Relaxed structures: Mg3Y4Bi

Films of Mg3Y4Bi with (11-20) faces were cut to different thicknesses. Each has the bulk's composition, and bare surfaces. Indices refer to the conventional cell of the ordered crystal (R-3m). On the cubic axes of the simpler crystal in which Mg and Bi aren't told apart, (11-20) is of the type {110}. The in-plane lattice was held at the bulk's, and all atoms relaxed.

Mg3Y4Bi (R-3m), relaxed in PBEsol:
{"group": "R-3m", "cell": {"a": 5.314, "c": 26.022}, "sites": [["Bi", "3b", 0, 0, 0.5], ["Mg", "3a", 0, 0, 0], ["Mg", "6c", 0, 0, 0.2552], ["Y", "6c", 0, 0, 0.1246], ["Y", "6c", 0, 0, 0.375]]}

The (11-20) surface of Mg3Y4Bi (R-3m), 5.3 Å film, relaxed in r2SCAN:
16
Lattice="9.3211 0.0015 0 -3.1075 8.7864 0 0 0 15.6569" pbc="T T F"
Mg 1.257 2.33 6.033
Mg 4.957 6.457 6.033
Bi 4.661 0.001 6.215
Mg -1.554 4.393 6.22
Y 4.464 3.171 6.549
Y 1.75 5.617 6.549
Y 7.618 0.94 6.925
Y -1.405 7.848 6.925
Y 0.149 3.455 8.732
Y 6.065 5.333 8.732
Y 3.304 1.224 9.108
Y 2.91 7.564 9.108
Mg 0 0 9.437
Bi 3.107 4.394 9.442
Mg 6.51 2.064 9.624
Mg -0.297 6.724 9.624

The (11-20) surface of Mg3Y4Bi (R-3m), 5.3 Å film, relaxed in PBEsol:
16
Lattice="9.2005 -0.0001 0 -3.0689 8.677 0 0 0 15.6569" pbc="T T F"
Mg 1.337 2.262 6.104
Mg 4.795 6.415 6.104
Bi 4.6 0 6.172
Mg -1.534 4.339 6.233
Y 4.468 3.143 6.647
Y 1.664 5.534 6.647
Y 7.537 0.966 6.916
Y -1.405 7.711 6.916
Y 0.129 3.372 8.741
Y 6.002 5.305 8.741
Y 3.198 1.195 9.01
Y 2.933 7.481 9.01
Mg 0 0 9.424
Bi 3.066 4.338 9.485
Mg 6.329 2.076 9.553
Mg -0.198 6.601 9.553

The (11-20) surface of Mg3Y4Bi (R-3m), 8.0 Å film, relaxed in r2SCAN:
24
Lattice="9.3211 0.0015 0 -3.1075 8.7864 0 0 0 18.3139" pbc="T T F"
Mg 1.299 2.339 6.209
Mg 4.915 6.449 6.209
Mg -1.554 4.393 6.488
Bi 4.661 0.001 6.56
Y 7.716 0.965 6.574
Y 4.546 3.221 6.566
Y 1.667 5.567 6.566
Y -1.503 7.823 6.574
Mg 0 0 9.157
Y 2.963 1.177 9.157
Mg 6.313 2.243 9.157
Y -0.015 3.258 9.157
Bi 3.107 4.394 9.157
Y 6.228 5.53 9.157
Mg -0.099 6.545 9.157
Y 3.25 7.611 9.157
Y 7.716 0.965 11.74
Y 4.546 3.221 11.748
Y 1.667 5.567 11.748
Y -1.503 7.823 11.74
Bi 4.661 0.001 11.754
Mg -1.554 4.393 11.825
Mg 1.299 2.339 12.105
Mg 4.915 6.449 12.105

The (11-20) surface of Mg3Y4Bi (R-3m), 8.0 Å film, relaxed in PBEsol:
24
Lattice="9.2005 -0.0001 0 -3.0689 8.677 0 0 0 18.3139" pbc="T T F"
Mg 1.33 2.283 6.287
Mg 4.802 6.394 6.287
Bi 4.6 0 6.521
Mg -1.534 4.339 6.499
Y 7.613 0.98 6.622
Y 4.516 3.177 6.625
Y 1.616 5.499 6.625
Y -1.481 7.697 6.622
Mg 0 0 9.157
Y 2.954 1.128 9.157
Mg 6.222 2.211 9.157
Y -0.015 3.212 9.157
Bi 3.066 4.338 9.157
Y 6.147 5.465 9.157
Mg -0.09 6.465 9.157
Y 3.177 7.548 9.157
Y 7.613 0.98 11.692
Y 4.516 3.177 11.689
Y 1.616 5.499 11.689
Y -1.481 7.697 11.692
Bi 4.6 0 11.793
Mg -1.534 4.339 11.815
Mg 1.33 2.283 12.027
Mg 4.802 6.394 12.027

The (11-20) surface of Mg3Y4Bi (R-3m), 10.6 Å film, relaxed in r2SCAN:
32
Lattice="9.3211 0.0015 0 -3.1075 8.7864 0 0 0 20.9708" pbc="T T F"
Mg 1.289 2.355 6.154
Mg 4.925 6.433 6.154
Mg -1.554 4.393 6.411
Bi 4.661 0.001 6.472
Y 7.718 0.938 6.529
Y -1.505 7.85 6.529
Y 4.531 3.216 6.617
Y 1.682 5.571 6.617
Y -0.01 3.269 9.043
Y 6.224 5.519 9.043
Y 3.011 1.14 9.142
Y 3.202 7.648 9.142
Mg 6.366 2.219 9.17
Mg -0.152 6.569 9.17
Mg 0 0 9.259
Bi 3.107 4.394 9.3
Bi 4.661 0.001 11.67
Mg -1.554 4.393 11.712
Mg 1.402 2.176 11.801
Y 4.756 3.255 11.829
Y 1.458 5.533 11.829
Mg 4.812 6.612 11.801
Y 7.777 1.126 11.928
Y -1.564 7.662 11.928
Y 3.236 1.178 14.354
Y 0.049 3.457 14.442
Y 6.165 5.331 14.442
Y 2.978 7.61 14.354
Bi 3.107 4.394 14.499
Mg 0 0 14.56
Mg 6.479 2.04 14.816
Mg -0.265 6.748 14.816

The (11-20) surface of Mg3Y4Bi (R-3m), 10.6 Å film, relaxed in PBEsol:
32
Lattice="9.2005 -0.0001 0 -3.0689 8.677 0 0 0 20.9708" pbc="T T F"
Mg 1.315 2.302 6.228
Mg 4.816 6.375 6.228
Mg -1.534 4.339 6.436
Bi 4.6 0 6.489
Y 7.618 0.95 6.61
Y -1.486 7.727 6.61
Y 4.489 3.185 6.679
Y 1.642 5.492 6.679
Y 2.98 1.124 9.144
Y -0.026 3.229 9.061
Y 6.157 5.448 9.061
Y 3.152 7.553 9.144
Mg 6.257 2.18 9.207
Mg -0.125 6.497 9.207
Mg 0 0 9.274
Bi 3.066 4.338 9.319
Bi 4.6 0 11.651
Mg -1.534 4.339 11.696
Mg 1.409 2.159 11.764
Y 4.687 3.214 11.827
Y 1.445 5.463 11.827
Mg 4.723 6.518 11.764
Y 7.692 1.109 11.91
Y -1.56 7.568 11.91
Y 3.177 1.154 14.291
Y 2.955 7.523 14.291
Y 0.049 3.389 14.361
Y 6.083 5.288 14.361
Mg 0 0 14.534
Bi 3.066 4.338 14.481
Mg 6.351 2.037 14.743
Mg -0.219 6.64 14.743

The (11-20) surface of Mg3Y4Bi (R-3m), 13.3 Å film, relaxed in r2SCAN:
40
Lattice="9.3211 0.0015 0 -3.1075 8.7864 0 0 0 23.6277" pbc="T T F"
Mg 1.302 2.333 6.179
Mg 4.912 6.455 6.179
Bi 4.661 0.001 6.393
Mg -1.554 4.393 6.427
Y 7.695 0.953 6.502
Y -1.482 7.835 6.502
Y 4.539 3.21 6.585
Y 1.675 5.578 6.585
Y 3.062 1.101 9.15
Mg 6.35 2.238 9.138
Y 0.002 3.27 9.052
Y 6.212 5.518 9.052
Mg -0.136 6.55 9.138
Y 3.151 7.687 9.15
Mg 0 0 9.167
Bi 3.107 4.394 9.251
Bi 4.661 0.001 11.814
Y 7.788 1.101 11.814
Mg 1.386 2.174 11.814
Y 4.722 3.274 11.814
Mg -1.554 4.393 11.814
Y 1.492 5.514 11.814
Mg 4.828 6.614 11.814
Y -1.574 7.687 11.814
Bi 3.107 4.394 14.376
Mg 0 0 14.461
Y 3.062 1.101 14.478
Mg 6.35 2.238 14.49
Mg -0.136 6.55 14.49
Y 3.151 7.687 14.478
Y 0.002 3.27 14.576
Y 6.212 5.518 14.576
Y 4.539 3.21 17.043
Y 1.675 5.578 17.043
Y 7.695 0.953 17.126
Y -1.482 7.835 17.126
Bi 4.661 0.001 17.235
Mg -1.554 4.393 17.2
Mg 1.302 2.333 17.448
Mg 4.912 6.455 17.448

The (11-20) surface of Mg3Y4Bi (R-3m), 13.3 Å film, relaxed in PBEsol:
40
Lattice="9.2005 -0.0001 0 -3.0689 8.677 0 0 0 23.6277" pbc="T T F"
Mg 1.33 2.281 6.266
Mg 4.802 6.396 6.266
Bi 4.6 0 6.425
Mg -1.534 4.339 6.463
Y 7.596 0.964 6.605
Y -1.464 7.713 6.605
Y 4.496 3.173 6.672
Y 1.636 5.504 6.672
Y -0.006 3.226 9.08
Y 6.138 5.451 9.08
Mg 0 0 9.207
Y 3.025 1.082 9.172
Mg 6.248 2.204 9.19
Mg -0.116 6.473 9.19
Y 3.106 7.595 9.172
Bi 3.066 4.338 9.287
Bi 4.6 0 11.814
Y 7.693 1.082 11.814
Mg 1.386 2.156 11.814
Y 4.649 3.229 11.814
Mg -1.534 4.339 11.814
Y 1.482 5.448 11.814
Mg 4.745 6.521 11.814
Y -1.562 7.595 11.814
Bi 3.066 4.338 14.34
Mg 0 0 14.421
Mg 6.248 2.204 14.437
Mg -0.116 6.473 14.437
Y 3.025 1.082 14.455
Y -0.006 3.226 14.548
Y 6.138 5.451 14.548
Y 3.106 7.595 14.455
Y 7.596 0.964 17.022
Y 4.496 3.173 16.956
Y 1.636 5.504 16.956
Y -1.464 7.713 17.022
Bi 4.6 0 17.203
Mg -1.534 4.339 17.165
Mg 1.33 2.281 17.362
Mg 4.802 6.396 17.362
